Relaxed structures: In4Ga4Se7Te

The amount of Pb in In4Ga4Se7Te was varied, by putting it in place of one In atom (site 1 of 4) in cells of 32 and 16 atoms. In each cell the atoms and the lattice relaxed.

Pb substituting for In (site 1 of 4) in In4Ga4Se7Te (Pm), 12.5% Pb, spin-polarized, relaxed in r2SCAN+D3(BJ):
32
Lattice="-6.852 -3.943 0.0145 6.852 -3.943 -0.0145 -0.0363 -3.943 16.6773" pbc="T T T"
Se -5.811 -3.999 1.628
Se 1.041 -3.887 1.613
Se -2.178 -1.971 1.747
Se -2.276 -5.914 1.838
Ga 2.252 -5.914 2.502
Ga 2.22 -1.971 2.71
Ga -1.119 -7.895 2.896
Ga -1.119 -3.933 2.896
In -4.668 -5.914 5.324
Pb 2.365 -5.914 5.311
Ga -1.032 -7.89 5.362
Ga -1.032 -3.939 5.362
Se 1.041 -7.912 6.651
Te -2.2 -5.914 6.654
Se 1.041 -3.917 6.651
Te 4.88 -5.914 6.816
Se -4.521 -5.914 9.931
Se 2.331 -5.914 9.908
Se -1.29 -7.879 10.074
Se -1.29 -3.95 10.074
Ga 4.474 -5.914 11.134
In 1.126 -7.884 11.198
Ga -2.382 -5.914 11.163
In 1.126 -3.944 11.198
In -2.36 -5.914 13.796
In 4.492 -5.914 13.765
In -5.746 -7.889 13.981
In 1.106 -7.883 13.967
Se -1.237 -7.891 15.125
Se 5.615 -7.881 15.111
Se 2.279 -9.857 15.228
Se 2.288 -5.914 15.224

Pb substituting for In (site 1 of 4) in In4Ga4Se7Te (Pm), 12.5% Pb, spin-polarized, relaxed in rVV10:
32
Lattice="-7.0102 -4.041 0.0256 7.0102 -4.041 -0.0256 -0.0642 -4.041 16.6026" pbc="T T T"
Se 1.066 -3.97 1.549
Se -5.945 -4.112 1.575
Se -2.161 -2.021 1.67
Se -2.326 -6.062 1.77
Ga 2.351 -6.062 2.386
Ga 2.282 -2.02 2.68
Ga -1.134 -8.081 2.862
Ga -1.134 -4.042 2.862
Pb 2.337 -6.062 5.289
Ga -1.077 -8.084 5.376
In -4.772 -6.062 5.36
Ga -1.077 -4.039 5.376
Se 1.045 -8.122 6.701
Te -2.248 -6.062 6.706
Se 1.045 -4.001 6.701
Te 4.906 -6.062 6.799
Se -4.647 -6.062 9.839
Se 2.357 -6.062 9.801
Se -1.346 -8.074 9.967
Se -1.346 -4.049 9.967
In 1.124 -8.081 11.109
Ga -2.452 -6.062 11.096
Ga 4.557 -6.062 11.052
In 1.124 -4.042 11.109
In 4.582 -6.062 13.734
In -2.423 -6.062 13.78
In 1.107 -8.078 13.931
In -5.903 -8.086 13.956
Se -1.281 -8.091 15.127
Se 5.729 -8.073 15.102
Se 2.311 -10.103 15.206
Se 2.32 -6.061 15.204

Pb substituting for In (site 1 of 4) in In4Ga4Se7Te (Pm), 25% Pb, relaxed in r2SCAN+D3(BJ):
16
Lattice="0 -3.9553 0 -6.8808 0 0.041 0.0988 0 -16.6931" pbc="T T T"
Se -5.726 0 -15.105
Se -2.009 -1.978 -14.907
Ga -4.459 -1.978 -14.178
Ga -0.941 0 -13.788
Pb -4.676 -1.978 -11.33
Ga -0.98 0 -11.303
Te -2.095 -1.978 -9.967
Se -5.882 0 -9.819
Se -4.49 -1.978 -6.722
Se -1.249 0 -6.602
Ga -2.334 -1.978 -5.512
In -5.704 0 -5.446
In -2.301 -1.978 -2.88
In -5.715 0 -2.674
Se -1.176 0 -1.548
Se -4.518 -1.978 -1.435

Pb substituting for In (site 1 of 4) in In4Ga4Se7Te (Pm), 25% Pb, relaxed in rVV10:
16
Lattice="0 -4.0534 0 -7.0441 0 0.0292 0.0728 0 -16.6359" pbc="T T T"
Se -5.943 0 -15.134
Se -2.113 -2.027 -14.914
Ga -4.637 -2.027 -14.206
Ga -1.033 0 -13.762
Pb -4.727 -2.027 -11.275
Ga -1.012 0 -11.232
Te -2.111 -2.027 -9.838
Se -5.987 0 -9.776
Se -4.601 -2.027 -6.761
Se -1.285 0 -6.638
Ga -2.392 -2.027 -5.516
In -5.85 0 -5.47
In -2.359 -2.027 -2.832
In -5.865 0 -2.643
Se -1.216 0 -1.475
Se -4.64 -2.027 -1.382
